Relaxed structures: DyPdBi

In DyPdBi, one Pd atom in 8 was replaced by Cu, Ag or Pt. All runs used one cell of 24 atoms, in which the atoms and the lattice relaxed.

Cu substituting for Pd in DyPdBi (F-43m), 1 in 8, spin-polarized, relaxed in PBEsol:
{"group": "F-43m", "cell": {"a": 13.283}, "sites": [["Bi", "16e", 0.125, 0.125, 0.375], ["Bi", "16e", 0.1266, 0.1266, 0.8734], ["Cu", "4d", 0.25, 0.25, 0.75], ["Dy", "16e", 0.1241, 0.1241, 0.6241], ["Dy", "16e", 0.1253, 0.1253, 0.1253], ["Pd", "4c", 0.25, 0.25, 0.25], ["Pd", "24f", 0, 0, 0.2494]]}

Ag substituting for Pd in DyPdBi (F-43m), 1 in 8, spin-polarized, relaxed in PBEsol:
{"group": "F-43m", "cell": {"a": 13.35}, "sites": [["Ag", "4d", 0.25, 0.25, 0.75], ["Bi", "16e", 0.1236, 0.1236, 0.8764], ["Bi", "16e", 0.1255, 0.1255, 0.3745], ["Dy", "16e", 0.1221, 0.1221, 0.6221], ["Dy", "16e", 0.1251, 0.1251, 0.1251], ["Pd", "4c", 0.25, 0.25, 0.25], ["Pd", "24f", 0, 0, 0.2504]]}
